Relaxed structures: W3MoSe4Te4

A uniaxial stress strained W3MoSe4Te4 along [100]. Positive strain is tensile. Indices refer to the conventional cell of the ordered crystal (Pm). The atoms and the rest of the lattice relaxed, so that the only stress is the imposed one.

W3MoSe4Te4 (Pm), relaxed in rev-vdW-DF2 (VASP):
{"group": "Pm", "cell": {"a": 5.901, "b": 3.419, "c": 13.806, "beta": 91.79}, "sites": [["Mo", "1b", 0.8348, 0.5, 0.251], ["Se", "1a", 0.3224, 0, 0.628], ["Se", "1a", 0.338, 0, 0.8704], ["Se", "1a", 0.6756, 0, 0.3681], ["Se", "1b", 0.1595, 0.5, 0.1334], ["Te", "1a", 0.6591, 0, 0.1143], ["Te", "1b", 0.1787, 0.5, 0.3879], ["Te", "1b", 0.822, 0.5, 0.6154], ["Te", "1b", 0.8444, 0.5, 0.8826], ["W", "1a", 0.3351, 0, 0.2508], ["W", "1a", 0.655, 0, 0.7496], ["W", "1b", 0.1755, 0.5, 0.7487]]}

W3MoSe4Te4 (Pm), -2.4% uniaxial strain along [100], relaxed in rev-vdW-DF2 (VASP):
{"group": "Pm", "cell": {"a": 5.76, "b": 3.436, "c": 13.875, "beta": 91.89}, "sites": [["Mo", "1b", 0.8355, 0.5, 0.2511], ["Se", "1a", 0.319, 0, 0.6281], ["Se", "1a", 0.3363, 0, 0.87], ["Se", "1a", 0.6793, 0, 0.3684], ["Se", "1b", 0.1614, 0.5, 0.1332], ["Te", "1a", 0.6609, 0, 0.1142], ["Te", "1b", 0.182, 0.5, 0.3884], ["Te", "1b", 0.8184, 0.5, 0.6143], ["Te", "1b", 0.8423, 0.5, 0.8833], ["W", "1a", 0.3351, 0, 0.251], ["W", "1a", 0.6567, 0, 0.7493], ["W", "1b", 0.173, 0.5, 0.7486]]}

W3MoSe4Te4 (Pm), -1.2% uniaxial strain along [100], relaxed in rev-vdW-DF2 (VASP):
{"group": "Pm", "cell": {"a": 5.831, "b": 3.427, "c": 13.839, "beta": 91.83}, "sites": [["Mo", "1b", 0.8349, 0.5, 0.2511], ["Se", "1a", 0.3209, 0, 0.628], ["Se", "1a", 0.3373, 0, 0.8702], ["Se", "1a", 0.6772, 0, 0.3683], ["Se", "1b", 0.1603, 0.5, 0.1333], ["Te", "1a", 0.6598, 0, 0.1142], ["Te", "1b", 0.1801, 0.5, 0.3882], ["Te", "1b", 0.8205, 0.5, 0.6148], ["Te", "1b", 0.8435, 0.5, 0.883], ["W", "1a", 0.3349, 0, 0.2509], ["W", "1a", 0.656, 0, 0.7495], ["W", "1b", 0.1745, 0.5, 0.7486]]}

W3MoSe4Te4 (Pm), +1.2% uniaxial strain along [100], relaxed in rev-vdW-DF2 (VASP):
{"group": "Pm", "cell": {"a": 5.972, "b": 3.412, "c": 13.764, "beta": 91.75}, "sites": [["Mo", "1b", 0.8341, 0.5, 0.251], ["Se", "1a", 0.3242, 0, 0.6278], ["Se", "1a", 0.3389, 0, 0.8707], ["Se", "1a", 0.6737, 0, 0.368], ["Se", "1b", 0.1585, 0.5, 0.1334], ["Te", "1a", 0.658, 0, 0.1143], ["Te", "1b", 0.1769, 0.5, 0.3877], ["Te", "1b", 0.824, 0.5, 0.6158], ["Te", "1b", 0.8455, 0.5, 0.8823], ["W", "1a", 0.3348, 0, 0.2507], ["W", "1a", 0.6543, 0, 0.7496], ["W", "1b", 0.1769, 0.5, 0.7487]]}

W3MoSe4Te4 (Pm), +2.4% uniaxial strain along [100], relaxed in rev-vdW-DF2 (VASP):
{"group": "Pm", "cell": {"a": 6.043, "b": 3.406, "c": 13.726, "beta": 91.72}, "sites": [["Mo", "1b", 0.8334, 0.5, 0.251], ["Se", "1a", 0.326, 0, 0.6277], ["Se", "1a", 0.34, 0, 0.8708], ["Se", "1a", 0.6718, 0, 0.3679], ["Se", "1b", 0.1573, 0.5, 0.1335], ["Te", "1a", 0.6568, 0, 0.1143], ["Te", "1b", 0.1752, 0.5, 0.3875], ["Te", "1b", 0.8258, 0.5, 0.6163], ["Te", "1b", 0.8468, 0.5, 0.882], ["W", "1a", 0.3345, 0, 0.2506], ["W", "1a", 0.6539, 0, 0.7497], ["W", "1b", 0.1784, 0.5, 0.7487]]}

W3MoSe4Te4 (Pm), +2.4% uniaxial strain along [100], other dimensions held, relaxed in rev-vdW-DF2 (VASP):
{"group": "Pm", "cell": {"a": 6.043, "b": 3.419, "c": 13.806, "beta": 91.84}, "sites": [["Mo", "1b", 0.8337, 0.5, 0.251], ["Se", "1a", 0.3247, 0, 0.6286], ["Se", "1a", 0.3402, 0, 0.8699], ["Se", "1a", 0.6729, 0, 0.367], ["Se", "1b", 0.1574, 0.5, 0.1344], ["Te", "1a", 0.6567, 0, 0.1151], ["Te", "1b", 0.1763, 0.5, 0.3867], ["Te", "1b", 0.8248, 0.5, 0.6171], ["Te", "1b", 0.8468, 0.5, 0.8811], ["W", "1a", 0.3348, 0, 0.2506], ["W", "1a", 0.6537, 0, 0.7497], ["W", "1b", 0.1781, 0.5, 0.7487]]}
